Relaxed structures: Co8NiAg

The amount of Pt in Co8NiAg was varied, by putting it in place of one Co atom (site 5 of 8) in cells of 30 and 10 atoms. In each cell the atoms and the lattice relaxed.

Co8NiAg (P3m1), spin-polarized, relaxed in HSEsol:
{"group": "P3m1", "cell": {"a": 2.635, "c": 20.259}, "sites": [["Ag", "1c", "2/3", "1/3", 0.049], ["Co", "1a", 0, 0, 0.1644], ["Co", "1a", 0, 0, 0.3588], ["Co", "1a", 0, 0, 0.5536], ["Co", "1a", 0, 0, 0.9336], ["Co", "1c", "2/3", "1/3", 0.2567], ["Co", "1c", "2/3", "1/3", 0.452], ["Co", "1c", "2/3", "1/3", 0.6469], ["Co", "1c", "2/3", "1/3", 0.8412], ["Ni", "1a", 0, 0, 0.7438]]}

Co8NiAg (P3m1), spin-polarized, relaxed in HSE06:
{"group": "P3m1", "cell": {"a": 2.693, "c": 20.476}, "sites": [["Ag", "1c", "2/3", "1/3", 0.0491], ["Co", "1a", 0, 0, 0.1647], ["Co", "1a", 0, 0, 0.3587], ["Co", "1a", 0, 0, 0.5534], ["Co", "1a", 0, 0, 0.9334], ["Co", "1c", "2/3", "1/3", 0.257], ["Co", "1c", "2/3", "1/3", 0.452], ["Co", "1c", "2/3", "1/3", 0.6469], ["Co", "1c", "2/3", "1/3", 0.841], ["Ni", "1a", 0, 0, 0.7438]]}

Pt substituting for Co (site 5 of 8) in Co8NiAg (P3m1), 4.17% Pt, spin-polarized, relaxed in r2SCAN:
{"group": "P31m", "cell": {"a": 4.404, "c": 20.698}, "sites": [["Ag", "3c", 0, 0.3333, 0.9504], ["Co", "1a", 0, 0, 0.0656], ["Co", "1a", 0, 0, 0.643], ["Co", "1a", 0, 0, 0.8351], ["Co", "2b", "1/3", "2/3", 0.0656], ["Co", "2b", "1/3", "2/3", 0.4471], ["Co", "2b", "1/3", "2/3", 0.644], ["Co", "2b", "1/3", "2/3", 0.8351], ["Co", "3c", 0, 0.3328, 0.7429], ["Co", "3c", 0, 0.3331, 0.1578], ["Co", "3c", 0, 0.3386, 0.3508], ["Co", "3c", 0, 0.34, 0.5506], ["Ni", "1a", 0, 0, 0.2548], ["Ni", "2b", "1/3", "2/3", 0.255], ["Pt", "1a", 0, 0, 0.4506]]}

Pt substituting for Co (site 5 of 8) in Co8NiAg (P3m1), 4.17% Pt, spin-polarized, relaxed in PBEsol:
{"group": "P31m", "cell": {"a": 4.372, "c": 20.414}, "sites": [["Ag", "3c", 0, 0.6666, 0.05], ["Co", "1a", 0, 0, 0.1645], ["Co", "1a", 0, 0, 0.355], ["Co", "1a", 0, 0, 0.9354], ["Co", "2b", "1/3", "2/3", 0.1646], ["Co", "2b", "1/3", "2/3", 0.3549], ["Co", "2b", "1/3", "2/3", 0.5503], ["Co", "2b", "1/3", "2/3", 0.9354], ["Co", "3c", 0, 0.6593, 0.6493], ["Co", "3c", 0, 0.6608, 0.4495], ["Co", "3c", 0, 0.667, 0.2578], ["Co", "3c", 0, 0.667, 0.8427], ["Ni", "1a", 0, 0, 0.7452], ["Ni", "2b", "1/3", "2/3", 0.7458], ["Pt", "1a", 0, 0, 0.5496]]}

Pt substituting for Co (site 5 of 8) in Co8NiAg (P3m1), 12.5% Pt, spin-polarized, relaxed in r2SCAN:
10
Lattice="2.5809 0 0 -1.2904 2.2351 0 0 0 20.8387" pbc="T T T"
Ag 0 1.49 1.037
Co 1.29 0.745 3.4
Co 0 1.49 5.292
Co 1.29 0.745 7.336
Co 0 1.49 9.242
Pt 1.29 0.745 11.456
Co 0 1.49 13.672
Ni 1.29 0.745 15.627
Co 0 1.49 17.62
Co 1.29 0.745 19.512

Pt substituting for Co (site 5 of 8) in Co8NiAg (P3m1), 12.5% Pt, spin-polarized, relaxed in PBEsol:
10
Lattice="2.569 0 0 -1.2845 2.2248 0 0 0 20.5031" pbc="T T T"
Ag 0 1.483 1.023
Co 1.284 0.742 3.334
Co 0 1.483 5.212
Co 1.284 0.742 7.187
Co 0 1.483 9.085
Pt 1.284 0.742 11.272
Co 0 1.483 13.458
Ni 1.284 0.742 15.385
Co 0 1.483 17.344
Co 1.284 0.742 19.215

Pt substituting for Co (site 5 of 8) in Co8NiAg (P3m1), 12.5% Pt, spin-polarized, relaxed in HSE06 (doubtful: the run may have ended in a false, metastable or unconverged electronic or spin state):
10
Lattice="2.706 0 0 -1.353 2.3435 0 0 0 20.8218" pbc="T T T"
Ag 0 1.562 1.028
Co 1.353 0.781 3.383
Co 0 1.562 5.27
Co 1.353 0.781 7.356
Co 0 1.562 9.253
Pt 1.353 0.781 11.458
Co 0 1.562 13.661
Ni 1.353 0.781 15.6
Co 0 1.562 17.605
Co 1.353 0.781 19.493
